Hf2Zr2VMoNi2 (I4mm)

This crystal was built from HfZrMoRh (P4mm) by replacing Rh by Ni, then replacing 50% of the Mo by V in an ordered pattern.

The geometry is from r2SCAN (our DFT code, 500 eV cutoff) under symmetry constraints. Values from PBEsol (our DFT code) and the machine-learned potential PET-OMat-S follow a separate relaxation.

Computing times, on virtual CPUs of a shared AMD EPYC server
Method | k-points | One run
r2SCAN (our DFT code) | 8×8×8 | 2.6 min on 2 CPUs
PBEsol (our DFT code) | 8×8×8 | 2.8 min on 1 CPU
r2SCAN+rVV10 (VASP) | 8×8×8 | not given
PET-OMat-S | n/a | under 1 s on 1 CPU
PBEsol+DMFT (w2dynamics) | 8×8×8 | not given
One run is the wall time to compute the 8-atom cell from scratch, at fixed geometry with those k-points, plus any analysis of its bands, orbitals and charges, which differs between methods. DMFT's k-points and times are for primitive cells, which can have fewer atoms, and one run covers its bands and all the iterations of its loop.

r2SCAN tends to overstate a metal's moments. The spins were started parallel, and another order may lie lower.

The crystal is tetragonal (I4mm). Its primitive cell in extended XYZ format, in Å:
8
Lattice="-3.2926 3.2926 0 -3.2926 -3.2926 0 3.2926 0 6.3905" pbc="T T T"
Zr 0 0 3.228
Zr -3.293 0 3.228
V -1.646 -1.646 1.584
Mo -1.646 1.646 1.583
Ni -1.646 -1.646 4.768
Ni -1.646 1.646 4.873
Hf -3.293 0 6.342
Hf 0 0 6.342

At 0 K, r2SCAN finds no imaginary vibration at the zone centre. Its r2SCAN energy of mixing from HfZrMoNi and HfZrVNi in the P4mm structure is −19 meV/atom.

Formation energy (eV/atom): r2SCAN gives −0.214, PBEsol gives −0.186, PET-OMat-S gives −0.202
Spin moment per atom (μB): r2SCAN gives 0.34, PBEsol gives 0.06
Volume per atom (Å³): r2SCAN gives 17.32, PBEsol gives 16.62, PET-OMat-S gives 17.37
Bulk modulus (GPa): PBEsol gives 146, PET-OMat-S gives 124

It has no band gap in r2SCAN. The hybrid HSE06 in our DFT code has no result, as its electronic state failed the program's own checks. Dynamical mean-field theory (PBEsol+DMFT in w2dynamics; U = 3.2 eV and J = 0.53 eV on Mo d; U = 8.5 eV and J = 0.93 eV on Ni d; U = 4.9 eV and J = 0.64 eV on V d) describes the paramagnet at 600 K. Such results depend on U and J. The paramagnet is a bad metal, in which d electrons of V scatter too strongly to form quasiparticles, so it has no mass enhancement. It has unscreened d moments of up to 1.9 μB.